Crystal record: SrBi4O6Br2 (I4/mmm)

This crystal was derived from BaBi4O6Br2 (I4/mmm) by replacing Ba by Sr.

Method
Our DFT code relaxed the cell in r2SCAN+D3(BJ), with our DFT code's soft PAW datasets, plane waves to 500 eV, Gaussian smearing of 0.1 eV. A copy was also relaxed with rVV10 (our DFT code), the hybrid HSE06+D3(BJ) (our DFT code) and BEEF-vdW (VASP).

Computing times, on virtual CPUs of a shared AMD EPYC server
Method | k-points | One run
r2SCAN+D3(BJ) (our DFT code) | 7×7×7 | 89 s on 1 CPU
rVV10 (our DFT code) | 7×7×7 | 63 s on 1 CPU
BEEF-vdW (VASP) | 7×7×7 | not given
r2SCAN (our DFT code) | 7×7×7 | 55 s on 1 CPU
HSE06+D3(BJ) (our DFT code) | 7×7×7 | 74 s on 12 CPUs
One run is the wall time to compute the 13-atom cell from scratch, at fixed geometry with those k-points, plus any analysis of its bands, orbitals and charges, which differs between methods.

The formation energy's elemental references include the Br2 molecule. HSE06+D3(BJ) (our DFT code): In tests on layered crystals, this functional made a layer's own lattice about 1% too small, and put the layers about 3% too close. BEEF-vdW is a GGA with nonlocal correlation for dispersion forces, fitted with surface chemistry in mind. The density of states is a broadened average over interpolated bands, and can be 20% or more from the value at the Fermi level itself.

Properties
Property | r2SCAN+D3(BJ) | rVV10 | HSE06+D3(BJ) | BEEF-vdW
Formation energy (eV/atom) | −1.613 | −1.614 | −1.499 | −1.520
Volume per atom (Å³) | 19.00 | 19.81 | 18.07 | 21.43
Bulk modulus (GPa) | 46 | 47 | 57 | n/a
Density of states within 0.4 eV of E_F (states/eV per atom) | 0.14 | 0.20 | n/a | 0.20
Shear modulus (GPa) | 30 | 26 | 37 | n/a
Highest phonon at Γ (cm⁻¹) | n/a | 448 | 532 | n/a

It has no band gap in r2SCAN+D3(BJ), and the states at the Fermi level are mainly O p.

Stability
At 0 K, rVV10 finds no imaginary vibration at the zone centre.

Structure
data_SrBi4O6Br2
_symmetry_space_group_name_H-M 'I4/mmm'
_symmetry_Int_Tables_number 139
_cell_length_a 3.939
_cell_length_b 3.939
_cell_length_c 31.823
_cell_angle_alpha 90
_cell_angle_beta 90
_cell_angle_gamma 90
loop_
_atom_site_label
_atom_site_fract_x
_atom_site_fract_y
_atom_site_fract_z
O1 0 0.5 0.25
O2 0 0.5 0.0511
Br1 0 0 0.1622
Sr1 0 0 0
Bi1 0 0 0.2888
Bi2 0 0 0.4195